Relaxed structures: In2Ga2AlN5

The Al and Ga atoms of In2Ga2AlN5 were arranged in different patterns on the sites that they share. All patterns used one cell of 20 atoms with 6 of these sites, and the atoms and the lattice relaxed.

In2Ga2AlN5 (Imm2), relaxed in PBE (VASP):
{"group": "Imm2", "cell": {"a": 3.325, "b": 3.326, "c": 23.717}, "sites": [["Al", "2a", 0, 0, 0.0089], ["Ga", "2a", 0, 0, 0.1903], ["Ga", "2a", 0, 0, 0.5976], ["In", "2a", 0, 0, 0.409], ["In", "2a", 0, 0, 0.7941], ["N", "2b", 0, 0.5, 0.144], ["N", "2b", 0, 0.5, 0.3515], ["N", "2b", 0, 0.5, 0.551], ["N", "2b", 0, 0.5, 0.7361], ["N", "2b", 0, 0.5, 0.9674]]}

In2Ga2AlN5 (I-4m2), relaxed in PBE (VASP):
{"group": "I-4m2", "cell": {"a": 3.328, "c": 23.689}, "sites": [["Al", "2b", 0, 0, 0.5], ["Ga", "4e", 0, 0, 0.0886], ["In", "4e", 0, 0, 0.3075], ["N", "2d", 0, 0.5, 0.75], ["N", "4f", 0, 0.5, 0.1345], ["N", "4f", 0, 0.5, 0.5418]]}
